Relaxed structures: NbCo2

Biaxial strain was applied to NbCo2 in the (111) plane. Positive strain is tensile. The atoms and the rest of the lattice relaxed, so that the only stress is the imposed one.

NbCo2 (Fd-3m), -1% biaxial strain in the (111) plane, relaxed in PBEsol (VASP):
{"group": "R-3m", "cell": {"a": 4.646, "c": 11.578}, "sites": [["Co", "3a", 0, 0, 0], ["Co", "9d", 0, 0.5, 0.5], ["Nb", "6c", 0, 0, 0.3756]]}

NbCo2 (Fd-3m), -0.5% biaxial strain in the (111) plane, relaxed in PBEsol (VASP):
{"group": "R-3m", "cell": {"a": 4.669, "c": 11.535}, "sites": [["Co", "3a", 0, 0, 0], ["Co", "9d", 0, 0.5, 0.5], ["Nb", "6c", 0, 0, 0.3753]]}

NbCo2 (Fd-3m), +0.5% biaxial strain in the (111) plane, relaxed in PBEsol (VASP):
{"group": "R-3m", "cell": {"a": 4.716, "c": 11.454}, "sites": [["Co", "3a", 0, 0, 0], ["Co", "9d", 0, 0.5, 0.5], ["Nb", "6c", 0, 0, 0.3747]]}

NbCo2 (Fd-3m), +1% biaxial strain in the (111) plane, relaxed in PBEsol (VASP):
{"group": "R-3m", "cell": {"a": 4.739, "c": 11.415}, "sites": [["Co", "3a", 0, 0, 0], ["Co", "9d", 0, 0.5, 0.5], ["Nb", "6c", 0, 0, 0.3744]]}

NbCo2 (Fd-3m), +1% biaxial strain in the (111) plane, other dimensions held, relaxed in PBEsol (VASP):
{"group": "R-3m", "cell": {"a": 4.739, "c": 11.494}, "sites": [["Co", "3a", 0, 0, 0], ["Co", "9d", 0, 0.5, 0.5], ["Nb", "6c", 0, 0, 0.3747]]}
